Relaxed structures: CaTiO3

In CaTiO3, one O atom in 24 (5-fold site) was replaced by P or S. All runs used one cell of 40 atoms, in which the atoms and the lattice relaxed.

CaTiO3 (Pnma), relaxed in r2SCAN+rVV10 (our DFT code):
{"group": "Pnma", "cell": {"a": 5.437, "b": 7.606, "c": 5.349}, "sites": [["Ca", "4c", 0.0422, 0.25, 0.4913], ["O", "4c", 0.0189, 0.75, 0.0773], ["O", "8d", 0.2095, 0.5405, 0.7089], ["Ti", "4a", 0, 0, 0]]}

P substituting for O (5-fold site) in CaTiO3 (Pnma), 1 in 24, spin-polarized, relaxed in HSE06 (our DFT code):
40
Lattice="-5.5175 0.0015 -5.3922 5.7192 -0.0067 -5.5982 0.107 -7.5748 -5.4992" pbc="T T T"
O -0.982 -7.217 -14.872
Ca 0.429 -5.681 -13.851
Ti -2.394 -7.542 -13.794
Ti 2.913 -7.532 -13.72
O 0.079 -5.703 -11.437
Ca -2.406 -5.776 -10.963
Ca 3.231 -5.607 -11.011
Ti 0.193 -7.472 -10.937
Ti -0.053 -3.698 -10.848
O 0.162 -1.897 -10.418
O -3.657 -4.108 -9.887
O 1.793 -7.274 -9.848
O -3.809 -7.328 -9.739
O 1.782 -4.183 -9.708
O 4.64 -4.037 -9.557
O -0.992 -7.334 -9.487
O -0.907 -4.303 -9.284
O -2.408 -1.927 -8.735
O 3.057 -1.911 -8.648
Ti -2.527 -3.789 -8.483
Ti 2.788 -3.779 -8.265
Ca 0.463 -5.777 -8.215
Ca -0.066 -1.886 -8.077
O 2.874 -5.738 -7.851
O -2.776 -5.692 -7.791
O 1.369 -3.501 -7.125
O 1.35 -0.274 -7.119
P -4.208 -3.419 -6.941
O 4.129 -0.296 -6.757
O -1.296 -3.487 -6.683
O -1.47 -0.333 -6.692
O 4.016 -3.531 -6.553
O 0.036 -5.729 -5.855
Ca 2.608 -1.856 -5.645
Ti 0.022 -3.761 -5.482
Ca -2.737 -1.759 -5.355
O 0.249 -1.888 -5.133
Ca -0.379 -1.753 -2.867
O 1.144 -0.359 -1.535
Ti 0.022 -0.037 -0.12

P substituting for O (5-fold site) in CaTiO3 (Pnma), 1 in 24, spin-polarized, relaxed in PBEsol (our DFT code):
40
Lattice="-5.4912 0.0038 -5.355 5.6586 -0.0089 -5.5254 0.0927 -7.6004 -5.444" pbc="T T T"
O -0.993 -7.236 -14.73
Ti -2.44 -7.578 -13.652
Ca 0.416 -5.726 -13.683
Ti 2.904 -7.538 -13.595
O -0.019 -5.737 -11.304
Ca -2.405 -5.79 -10.858
Ca 3.22 -5.675 -10.883
Ti 0.159 -7.507 -10.846
Ti -0.064 -3.699 -10.736
O 0.177 -1.885 -10.29
O -3.66 -4.12 -9.817
O -3.804 -7.316 -9.666
O 1.751 -7.288 -9.748
O 1.776 -4.197 -9.701
O 4.584 -4.065 -9.391
O -1.035 -7.37 -9.336
O -0.893 -4.333 -9.171
O -2.402 -1.92 -8.696
O 2.988 -1.918 -8.56
Ti -2.512 -3.778 -8.408
Ti 2.776 -3.794 -8.207
Ca 0.454 -5.811 -8.136
Ca -0.089 -1.876 -7.98
O 2.83 -5.75 -7.77
O -2.74 -5.709 -7.707
O 1.314 -3.524 -7.072
O 1.293 -0.262 -7.032
P -4.201 -3.47 -6.901
O 4.064 -0.32 -6.652
O -1.368 -3.473 -6.601
O -1.502 -0.354 -6.609
O 3.984 -3.502 -6.507
O -0.004 -5.735 -5.814
Ca 2.548 -1.867 -5.612
Ti 0.004 -3.774 -5.421
Ca -2.822 -1.76 -5.325
O 0.231 -1.903 -5.061
Ca -0.389 -1.757 -2.817
O 1.145 -0.359 -1.546
Ti 0.018 -0.03 -0.089

P substituting for O (5-fold site) in CaTiO3 (Pnma), 1 in 24, spin-polarized, relaxed in r2SCAN (our DFT code):
40
Lattice="-5.5264 0.0018 -5.3974 5.7052 -0.0075 -5.5798 0.0962 -7.5997 -5.493" pbc="T T T"
O -0.998 -7.244 -14.861
Ti -2.431 -7.574 -13.774
Ca 0.414 -5.711 -13.839
Ti 2.903 -7.548 -13.708
O 0.037 -5.724 -11.431
Ca -2.412 -5.79 -10.953
Ca 3.224 -5.642 -10.985
Ti 0.174 -7.5 -10.931
Ti -0.066 -3.709 -10.835
O 0.169 -1.899 -10.397
O -3.678 -4.132 -9.892
O 1.773 -7.288 -9.838
O -3.826 -7.33 -9.743
O 1.769 -4.21 -9.716
O -1.023 -7.354 -9.453
O 4.611 -4.057 -9.514
O -0.915 -4.329 -9.268
O -2.42 -1.93 -8.75
O 3.024 -1.916 -8.638
Ti -2.539 -3.794 -8.476
Ti 2.785 -3.795 -8.26
Ca 0.457 -5.799 -8.208
Ca -0.082 -1.887 -8.065
O 2.861 -5.756 -7.833
O -2.784 -5.705 -7.772
O 1.342 -3.514 -7.117
O 1.323 -0.274 -7.104
P -4.229 -3.439 -6.955
O -1.328 -3.479 -6.672
O -1.491 -0.345 -6.678
O 4.109 -0.31 -6.732
O 3.997 -3.524 -6.54
O 0.01 -5.743 -5.86
Ca 2.583 -1.864 -5.646
Ti 0.014 -3.772 -5.475
Ca -2.776 -1.771 -5.361
O 0.238 -1.895 -5.109
Ca -0.396 -1.759 -2.853
O 1.152 -0.364 -1.549
Ti 0.021 -0.033 -0.11

P substituting for O (5-fold site) in CaTiO3 (Pnma), 1 in 24, spin-polarized, relaxed in r2SCAN+rVV10 (our DFT code):
40
Lattice="-5.5088 0.0024 -5.3914 5.6657 -0.008 -5.5518 0.0859 -7.5824 -5.4758" pbc="T T T"
O -1.016 -7.234 -14.825
Ca 0.381 -5.697 -13.803
Ti -2.454 -7.569 -13.73
Ti 2.878 -7.523 -13.67
O 0.017 -5.703 -11.399
Ti 0.158 -7.485 -10.912
Ca -2.425 -5.778 -10.927
Ca 3.182 -5.631 -10.942
Ti -0.082 -3.709 -10.8
O 0.156 -1.895 -10.367
O -3.686 -4.127 -9.866
O 1.742 -7.27 -9.802
O -3.831 -7.305 -9.717
O 1.738 -4.198 -9.682
O 4.551 -4.041 -9.463
O -1.053 -7.333 -9.419
O -0.924 -4.33 -9.235
O -2.42 -1.923 -8.736
O 2.977 -1.907 -8.594
Ti -2.54 -3.786 -8.455
Ca 0.44 -5.791 -8.179
Ti 2.777 -3.796 -8.237
Ca -0.08 -1.883 -8.047
O 2.841 -5.743 -7.808
O -2.788 -5.685 -7.745
O 1.315 -3.514 -7.082
O 1.298 -0.267 -7.07
P -4.228 -3.421 -6.948
O -1.344 -3.462 -6.654
O -1.494 -0.345 -6.658
O 4.079 -0.307 -6.705
O 3.96 -3.519 -6.51
O -0.005 -5.725 -5.839
Ca 2.562 -1.858 -5.632
Ti 0.013 -3.765 -5.474
Ca -2.758 -1.783 -5.344
O 0.22 -1.887 -5.089
Ca -0.397 -1.75 -2.845
O 1.159 -0.361 -1.549
Ti 0.021 -0.037 -0.098

S substituting for O (5-fold site) in CaTiO3 (Pnma), 1 in 24, relaxed in HSE06 (our DFT code):
40
Lattice="-5.4679 0.004 -5.351 5.6795 -0.0135 -5.5672 0.1179 -7.6242 -5.4658" pbc="T T T"
O -0.926 -7.279 -14.769
Ti -2.366 -7.585 -13.708
Ti 2.951 -7.582 -13.657
Ca 0.472 -5.742 -13.72
O 0.055 -5.773 -11.313
Ca 3.188 -5.646 -10.973
Ti 0.179 -7.54 -10.882
Ca -2.382 -5.8 -10.882
Ti 0.01 -3.723 -10.777
O 0.245 -1.925 -10.361
O 1.798 -7.344 -9.779
O -3.626 -4.136 -9.778
O -3.767 -7.36 -9.674
O 1.8 -4.192 -9.706
O 4.627 -4.083 -9.475
O -0.977 -7.403 -9.392
O -0.878 -4.273 -9.223
O -2.347 -1.942 -8.677
O 3.037 -1.946 -8.609
Ti -2.475 -3.795 -8.382
Ca 0.464 -5.813 -8.173
Ti 2.798 -3.8 -8.221
Ca -0.039 -1.882 -8.027
O -2.645 -5.762 -7.776
O 2.884 -5.77 -7.827
O 1.358 -3.555 -7.094
O 1.346 -0.248 -7.07
S -4.247 -3.457 -6.978
O 4.107 -0.342 -6.699
O -1.36 -3.508 -6.606
O -1.466 -0.355 -6.622
O 4.017 -3.56 -6.521
O 0.018 -5.754 -5.829
Ca 2.599 -1.875 -5.611
Ti 0.013 -3.784 -5.418
Ca -2.843 -1.801 -5.369
O 0.262 -1.926 -5.107
Ca -0.34 -1.736 -2.828
O 1.148 -0.297 -1.528
Ti 0.015 -0.004 -0.107

S substituting for O (5-fold site) in CaTiO3 (Pnma), 1 in 24, relaxed in r2SCAN (our DFT code):
40
Lattice="-5.4799 0.0036 -5.3585 5.6759 -0.0149 -5.5586 0.1107 -7.6402 -5.4665" pbc="T T T"
O -0.934 -7.294 -14.772
Ti -2.394 -7.612 -13.707
Ti 2.942 -7.599 -13.657
Ca 0.466 -5.76 -13.721
O 0.035 -5.78 -11.329
Ca 3.191 -5.666 -10.96
Ti 0.168 -7.56 -10.888
Ca -2.383 -5.811 -10.881
Ti 0.005 -3.739 -10.778
O 0.242 -1.928 -10.351
O 1.793 -7.349 -9.786
O -3.644 -4.155 -9.79
O -3.778 -7.36 -9.69
O 1.79 -4.212 -9.714
O 4.613 -4.099 -9.451
O -0.991 -7.404 -9.379
O -0.888 -4.295 -9.222
O -2.357 -1.944 -8.695
O 3.016 -1.948 -8.611
Ti -2.486 -3.807 -8.377
Ca 0.469 -5.828 -8.176
Ti 2.801 -3.815 -8.219
Ca -0.055 -1.89 -8.024
O -2.663 -5.769 -7.763
O 2.877 -5.783 -7.816
O 1.339 -3.559 -7.089
O 1.324 -0.258 -7.068
S -4.271 -3.453 -6.998
O 4.093 -0.351 -6.685
O -1.383 -3.499 -6.604
O -1.482 -0.366 -6.615
O 4.001 -3.558 -6.514
O 0.001 -5.762 -5.841
Ca 2.583 -1.884 -5.611
Ti 0.013 -3.794 -5.419
Ca -2.864 -1.81 -5.375
O 0.253 -1.926 -5.092
Ca -0.36 -1.735 -2.825
O 1.152 -0.302 -1.545
Ti 0.014 -0.006 -0.099

S substituting for O (5-fold site) in CaTiO3 (Pnma), 1 in 24, relaxed in PBEsol (Quantum ESPRESSO):
40
Lattice="-5.4646 0.0041 -5.3349 5.6421 -0.0131 -5.5158 0.1007 -7.6122 -5.4317" pbc="T T T"
O -0.946 -7.259 -14.686
Ti -2.414 -7.592 -13.623
Ti 2.917 -7.565 -13.571
Ca 0.449 -5.734 -13.634
O 0.014 -5.748 -11.27
Ca 3.169 -5.649 -10.879
Ti 0.152 -7.534 -10.83
Ca -2.382 -5.785 -10.817
Ti -0.006 -3.73 -10.712
O 0.232 -1.915 -10.288
O 1.77 -7.315 -9.726
O 1.767 -4.198 -9.664
O -3.652 -4.143 -9.738
O -3.777 -7.323 -9.643
O 4.574 -4.084 -9.371
O -1.008 -7.367 -9.31
O -0.893 -4.299 -9.157
O -2.359 -1.933 -8.65
O 2.983 -1.934 -8.558
Ti -2.485 -3.796 -8.322
Ti 2.79 -3.803 -8.167
Ca 0.467 -5.811 -8.125
Ca -0.067 -1.882 -7.975
O 2.851 -5.758 -7.758
O -2.679 -5.737 -7.704
O 1.311 -3.542 -7.039
S -4.273 -3.427 -6.973
O 1.298 -0.263 -7.019
O -1.402 -3.477 -6.566
O -1.492 -0.37 -6.57
O 4.058 -0.352 -6.636
O 3.969 -3.542 -6.473
O -0.017 -5.735 -5.812
Ca 2.559 -1.881 -5.576
Ti 0.012 -3.782 -5.39
Ca -2.867 -1.813 -5.35
O 0.245 -1.913 -5.052
Ca -0.372 -1.725 -2.807
O 1.152 -0.312 -1.546
Ti 0.016 -0.009 -0.089
